Tetragonal Sr4Sn2BiSbP4 from first principles

This crystal was derived from Sr2SnBiP2 (P4mm; itself made from SrSnP by substitution) by replacing 50% of the Bi by Sb in an ordered pattern.

Method
Structure relaxed by PBE in our DFT code. Relaxed separately: r2SCAN+SOC (our DFT code), the machine-learned potential PET-OMat-S and revPBE (VASP).

Computing times, on virtual CPUs of a shared Intel Xeon (Granite Rapids) server
Method | k-points | One run
PBE (our DFT code) | 5×5×5 | 38 s on 1 CPU
revPBE (VASP) | 5×5×5 | not given
r2SCAN+SOC (our DFT code) | 5×5×5 | 2.5 min on 8 CPUs
PET-OMat-S | n/a | under 1 s on 1 CPU
One run is the wall time to compute the 12-atom cell from scratch, at fixed geometry with those k-points, plus any analysis of its bands, orbitals and charges, which differs between methods.

The density of states is a broadened average over interpolated bands, and can be 20% or more from the value at the Fermi level itself. The formation energy's elemental references include orthorhombic P.

Structure
The crystal is tetragonal, I4mm (No. 107), with a = 6.266 Å, c = 18.055 Å. Its sites are P 4b (0, 1/2, 0.1627), 2a (0, 0, 0.3387), 2a (0, 0, 0.8326); Sr 4b (0, 1/2, 0.3333), 2a (0, 0, 0.1711), 2a (0, 0, 0.6660); Sn 4b (0, 1/2, 0.0242); Sb 2a (0, 0, 0.4762); Bi 2a (0, 0, 0.9751).

Properties
Formation energy (eV/atom): PBE gives −0.722, r2SCAN+SOC gives −0.839, PET-OMat-S gives −0.715, revPBE gives −0.691
Volume per atom (Å³): PBE gives 29.54, r2SCAN+SOC gives 29.25, PET-OMat-S gives 29.73, revPBE gives 30.38
Bulk modulus (GPa): PBE gives 42, PET-OMat-S gives 41
Density of states within 0.4 eV of E_F (states/eV per atom): PBE gives 0.28, r2SCAN+SOC gives 0.23, revPBE gives 0.29
Shear modulus (GPa): PBE gives 22, PET-OMat-S gives 20

It has no band gap in PBE.

Stability
At 0 K, PBE finds no imaginary vibration at the zone centre.